Relaxed structures: Zr4Co7Ge6

One point defect at a time was put into Zr4Co7Ge6: Co vacancy (6-fold site); Zr-on-Co antisite (6-fold site); Zr vacancy. The perfect cell has 34 atoms. Its lattice was held, and the atoms relaxed.

A neutral Co vacancy (6-fold site) in Zr4Co7Ge6 (Im-3m), 34-atom cell, relaxed in r2SCAN (VASP):
{"group": "Pm-3m", "cell": {"a": 7.825}, "sites": [["Co", "1b", 0.5, 0.5, 0.5], ["Co", "12h", 0, 0.2487, 0.5], ["Ge", "6e", 0, 0, 0.322], ["Ge", "6f", 0.1787, 0.5, 0.5], ["Zr", "8g", 0.2497, 0.2497, 0.2497]]}

A neutral Co vacancy (6-fold site) in Zr4Co7Ge6 (Im-3m), 34-atom cell, relaxed in PBEsol (VASP):
{"group": "Pm-3m", "cell": {"a": 7.784}, "sites": [["Co", "1b", 0.5, 0.5, 0.5], ["Co", "12h", 0, 0.2485, 0.5], ["Ge", "6e", 0, 0, 0.3186], ["Ge", "6f", 0.1798, 0.5, 0.5], ["Zr", "8g", 0.2502, 0.2502, 0.2502]]}

A neutral Co vacancy (6-fold site) in Zr4Co7Ge6 (Im-3m), 34-atom cell, relaxed in LDA (CP2K):
{"group": "Pm-3m", "cell": {"a": 7.71}, "sites": [["Co", "1b", 0.5, 0.5, 0.5], ["Co", "12h", 0, 0.2487, 0.5], ["Ge", "6e", 0, 0, 0.3194], ["Ge", "6f", 0.1795, 0.5, 0.5], ["Zr", "8g", 0.2502, 0.2502, 0.2502]]}

A neutral Zr-on-Co antisite (6-fold site) in Zr4Co7Ge6 (Im-3m), 34-atom cell, relaxed in r2SCAN (VASP):
{"group": "Pm-3m", "cell": {"a": 7.825}, "sites": [["Co", "1b", 0.5, 0.5, 0.5], ["Co", "12h", 0, 0.2527, 0.5], ["Ge", "6e", 0, 0, 0.3337], ["Ge", "6f", 0.1808, 0.5, 0.5], ["Zr", "1a", 0, 0, 0], ["Zr", "8g", 0.2476, 0.2476, 0.2476]]}

A neutral Zr-on-Co antisite (6-fold site) in Zr4Co7Ge6 (Im-3m), 34-atom cell, relaxed in PBEsol (VASP):
{"group": "Pm-3m", "cell": {"a": 7.784}, "sites": [["Co", "1b", 0.5, 0.5, 0.5], ["Co", "12h", 0, 0.253, 0.5], ["Ge", "6e", 0, 0, 0.3328], ["Ge", "6f", 0.1825, 0.5, 0.5], ["Zr", "1a", 0, 0, 0], ["Zr", "8g", 0.2472, 0.2472, 0.2472]]}

A neutral Zr-on-Co antisite (6-fold site) in Zr4Co7Ge6 (Im-3m), 34-atom cell, relaxed in LDA (CP2K):
{"group": "Pm-3m", "cell": {"a": 7.71}, "sites": [["Co", "1b", 0.5, 0.5, 0.5], ["Co", "12h", 0, 0.2529, 0.5], ["Ge", "6e", 0, 0, 0.3335], ["Ge", "6f", 0.1821, 0.5, 0.5], ["Zr", "1a", 0, 0, 0], ["Zr", "8g", 0.2473, 0.2473, 0.2473]]}

A neutral Zr vacancy in Zr4Co7Ge6 (Im-3m), 34-atom cell, relaxed in r2SCAN (VASP):
{"group": "R-3m", "cell": {"a": 11.066, "c": 13.553}, "sites": [["Co", "6c", 0, 0, 0.2434], ["Co", "18f", 0, 0.253, 0], ["Co", "18g", 0, 0.2512, 0.5], ["Ge", "18h", 0.0996, 0.1992, 0.6371], ["Ge", "18h", 0.1073, 0.2145, 0.141], ["Zr", "3a", 0, 0, 0], ["Zr", "9d", 0, 0.5, 0.5], ["Zr", "9e", 0, 0.5, 0]]}

A neutral Zr vacancy in Zr4Co7Ge6 (Im-3m), 34-atom cell, relaxed in PBEsol (VASP):
{"group": "R-3m", "cell": {"a": 11.008, "c": 13.482}, "sites": [["Co", "6c", 0, 0, 0.2429], ["Co", "18f", 0, 0.2533, 0], ["Co", "18g", 0, 0.2508, 0.5], ["Ge", "18h", 0.099, 0.198, 0.6377], ["Ge", "18h", 0.107, 0.2139, 0.1413], ["Zr", "3a", 0, 0, 0], ["Zr", "9d", 0, 0.5, 0.5], ["Zr", "9e", 0, 0.5, 0]]}

A neutral Zr vacancy in Zr4Co7Ge6 (Im-3m), 34-atom cell, relaxed in LDA (CP2K):
{"group": "R-3m", "cell": {"a": 10.903, "c": 13.354}, "sites": [["Co", "6c", 0, 0, 0.2428], ["Co", "18f", 0, 0.2533, 0], ["Co", "18g", 0, 0.2507, 0.5], ["Ge", "18h", 0.099, 0.1981, 0.6375], ["Ge", "18h", 0.1071, 0.2141, 0.1411], ["Zr", "3a", 0, 0, 0], ["Zr", "9d", 0, 0.5, 0.5], ["Zr", "9e", 0, 0.5, 0]]}
